Relaxed structures: Zr6SiSb2

In Zr6SiSb2, one Zr atom in 18 (12-fold site) was replaced by Nb or Ta. All runs used one cell of 27 atoms, in which the atoms and the lattice relaxed.

Zr6SiSb2 (P31m), relaxed in HISS:
{"group": "P31m", "cell": {"a": 7.519, "c": 3.926}, "sites": [["Sb", "2b", "1/3", "2/3", 0.4997], ["Si", "1a", 0, 0, 0.0004], ["Zr", "3c", 0, 0.2414, 0.5005], ["Zr", "3c", 0, 0.6033, 0.9996]]}

Zr6SiSb2 (P31m), relaxed in HSE06:
{"group": "P31m", "cell": {"a": 7.532, "c": 3.929}, "sites": [["Sb", "2b", "1/3", "2/3", 0.4997], ["Si", "1a", 0, 0, 0.0004], ["Zr", "3c", 0, 0.2415, 0.5005], ["Zr", "3c", 0, 0.6037, 0.9996]]}

Nb substituting for Zr (12-fold site) in Zr6SiSb2 (P31m), 1 in 18, relaxed in r2SCAN:
27
Lattice="7.5462 0 3.9342 -3.7732 6.5276 3.9345 -3.7732 -6.5276 3.9345" pbc="T T T"
Zr 0.921 -1.57 1.951
Zr -1.828 0 1.97
Zr 0.921 1.57 1.951
Zr -1.491 -2.598 3.936
Si 0.01 0 3.934
Zr 3.008 0 3.926
Si 7.506 0 3.919
Zr -1.491 2.598 3.936
Sb 0.027 -4.389 5.904
Sb -3.773 -2.186 5.897
Sb 3.766 -2.181 5.901
Zr 0.899 -1.578 5.92
Zr -1.828 0 5.899
Zr 0.899 1.578 5.92
Sb -3.773 2.186 5.897
Sb 3.766 2.181 5.901
Sb 0.027 4.389 5.904
Zr 2.27 -3.984 7.852
Zr -1.498 -2.559 7.883
Zr -4.548 0 7.872
Si -0.048 0 7.887
Zr 2.978 0 7.87
Zr -1.498 2.559 7.883
Zr 2.27 3.984 7.852
Zr 0.917 -1.572 9.837
Nb -1.786 0 9.84
Zr 0.917 1.572 9.837

Nb substituting for Zr (12-fold site) in Zr6SiSb2 (P31m), 1 in 18, relaxed in PBEsol:
27
Lattice="7.4798 0 3.8831 -3.7401 6.4742 3.8836 -3.7401 -6.4742 3.8836" pbc="T T T"
Zr 0.918 -1.563 1.925
Zr -1.821 0 1.945
Zr 0.918 1.563 1.925
Zr -1.478 -2.579 3.886
Si 0.009 0 3.883
Zr 2.985 0 3.877
Si 7.439 0 3.867
Zr -1.478 2.579 3.886
Sb 0.028 -4.353 5.828
Sb -3.741 -2.169 5.82
Sb 3.732 -2.164 5.826
Zr 0.895 -1.573 5.842
Zr -1.822 0 5.822
Zr 0.895 1.573 5.842
Sb -3.741 2.169 5.82
Sb 3.732 2.164 5.826
Sb 0.028 4.353 5.828
Zr 2.248 -3.948 7.753
Zr -1.485 -2.544 7.778
Zr -4.502 0 7.77
Si -0.048 0 7.785
Zr 2.955 0 7.769
Zr -1.485 2.544 7.778
Zr 2.248 3.948 7.753
Zr 0.911 -1.565 9.709
Nb -1.781 0 9.71
Zr 0.911 1.565 9.709

Nb substituting for Zr (12-fold site) in Zr6SiSb2 (P31m), 1 in 18, relaxed in HSE06:
27
Lattice="7.5134 0 3.9196 -3.7565 6.4966 3.9192 -3.7565 -6.4966 3.9192" pbc="T T T"
Zr 0.917 -1.563 1.946
Zr 0.917 1.563 1.946
Zr -1.818 0 1.962
Zr -1.486 -2.591 3.92
Si 0.01 0 3.92
Zr 3 0 3.911
Si 7.474 0 3.909
Zr -1.486 2.591 3.92
Sb 0.029 -4.37 5.881
Sb -3.758 -2.175 5.873
Sb 3.75 -2.171 5.878
Zr 0.896 -1.571 5.896
Zr -1.818 0 5.878
Zr 0.896 1.571 5.896
Sb -3.758 2.175 5.873
Sb 3.75 2.171 5.878
Sb 0.029 4.37 5.881
Zr 2.257 -3.961 7.821
Zr -4.524 0 7.84
Zr 2.969 0 7.839
Zr 2.257 3.961 7.821
Zr -1.494 -2.553 7.851
Si -0.046 0 7.855
Zr -1.494 2.553 7.851
Zr 0.912 -1.562 9.8
Nb -1.773 0 9.804
Zr 0.912 1.562 9.8

Ta substituting for Zr (12-fold site) in Zr6SiSb2 (P31m), 1 in 18, relaxed in r2SCAN:
27
Lattice="7.5349 0 3.9353 -3.7674 6.5268 3.9352 -3.7674 -6.5268 3.9352" pbc="T T T"
Zr 0.921 -1.571 1.952
Zr -1.826 0 1.974
Zr 0.921 1.571 1.952
Zr -1.488 -2.599 3.938
Si 0.013 0 3.936
Zr 3.011 0 3.927
Si 7.497 0 3.925
Zr -1.488 2.599 3.938
Sb 0.031 -4.395 5.905
Sb -3.773 -2.186 5.896
Sb 3.761 -2.181 5.903
Zr 0.896 -1.581 5.921
Zr -1.83 0 5.897
Zr 0.896 1.581 5.921
Sb -3.773 2.186 5.896
Sb 3.761 2.181 5.903
Sb 0.031 4.395 5.905
Zr 2.268 -3.987 7.851
Zr -1.496 -2.559 7.885
Zr -4.534 0 7.875
Si -0.049 0 7.883
Zr 2.972 0 7.871
Zr -1.496 2.559 7.885
Zr 2.268 3.987 7.851
Zr 0.904 -1.568 9.838
Ta -1.768 0 9.843
Zr 0.904 1.568 9.838

Ta substituting for Zr (12-fold site) in Zr6SiSb2 (P31m), 1 in 18, relaxed in PBEsol:
27
Lattice="7.4701 0 3.8851 -3.7352 6.4734 3.8853 -3.7352 -6.4734 3.8853" pbc="T T T"
Zr 0.917 -1.565 1.928
Zr -1.82 0 1.949
Zr 0.917 1.565 1.928
Zr -1.476 -2.58 3.889
Si 0.011 0 3.887
Zr 2.989 0 3.879
Si 7.434 0 3.876
Zr -1.476 2.58 3.889
Sb 0.029 -4.357 5.83
Sb -3.741 -2.169 5.821
Sb 3.729 -2.164 5.83
Zr 0.893 -1.576 5.844
Zr -1.824 0 5.822
Zr 0.893 1.576 5.844
Sb -3.741 2.169 5.821
Sb 3.729 2.164 5.83
Sb 0.029 4.357 5.83
Zr 2.246 -3.95 7.754
Zr -1.484 -2.543 7.782
Zr -4.491 0 7.775
Si -0.045 0 7.781
Zr 2.95 0 7.771
Zr -1.484 2.543 7.782
Zr 2.246 3.95 7.754
Zr 0.899 -1.562 9.712
Ta -1.763 0 9.715
Zr 0.899 1.562 9.712

Ta substituting for Zr (12-fold site) in Zr6SiSb2 (P31m), 1 in 18, relaxed in HISS:
27
Lattice="7.4915 0 3.9161 -3.7454 6.4858 3.9154 -3.7454 -6.4858 3.9154" pbc="T T T"
Zr 0.914 -1.56 1.945
Zr 0.914 1.56 1.945
Zr -1.813 0 1.963
Zr -1.483 -2.59 3.917
Si 0.012 0 3.918
Zr 3.002 0 3.906
Si 7.455 0 3.91
Zr -1.483 2.59 3.917
Sb 0.03 -4.364 5.875
Sb -3.751 -2.172 5.866
Sb 3.741 -2.167 5.874
Zr 0.893 -1.569 5.891
Zr -1.816 0 5.871
Zr 0.893 1.569 5.891
Sb -3.751 2.172 5.866
Sb 3.741 2.167 5.874
Sb 0.03 4.364 5.875
Zr 2.25 -3.952 7.811
Zr -1.491 -2.551 7.845
Zr -4.5 0 7.834
Si -0.045 0 7.843
Zr 2.963 0 7.831
Zr -1.491 2.551 7.845
Zr 2.25 3.952 7.811
Zr 0.899 -1.557 9.792
Ta -1.758 0 9.796
Zr 0.899 1.557 9.792

Ta substituting for Zr (12-fold site) in Zr6SiSb2 (P31m), 1 in 18, relaxed in HSE06:
27
Lattice="7.5041 0 3.9204 -3.7517 6.4977 3.9198 -3.7517 -6.4977 3.9198" pbc="T T T"
Zr 0.916 -1.564 1.947
Zr 0.916 1.564 1.947
Zr -1.818 0 1.965
Zr -1.484 -2.592 3.922
Si 0.012 0 3.922
Zr 3.003 0 3.912
Si 7.469 0 3.915
Zr -1.484 2.592 3.922
Sb 0.03 -4.374 5.881
Sb -3.758 -2.176 5.873
Sb 3.747 -2.171 5.881
Zr 0.894 -1.574 5.897
Zr -1.821 0 5.877
Zr 0.894 1.574 5.897
Sb -3.758 2.176 5.873
Sb 3.747 2.171 5.881
Sb 0.03 4.374 5.881
Zr 2.256 -3.962 7.821
Zr -4.512 0 7.842
Zr 2.965 0 7.84
Zr 2.256 3.962 7.821
Zr -1.492 -2.555 7.852
Si -0.044 0 7.85
Zr -1.492 2.555 7.852
Zr 0.9 -1.56 9.802
Ta -1.76 0 9.806
Zr 0.9 1.56 9.802
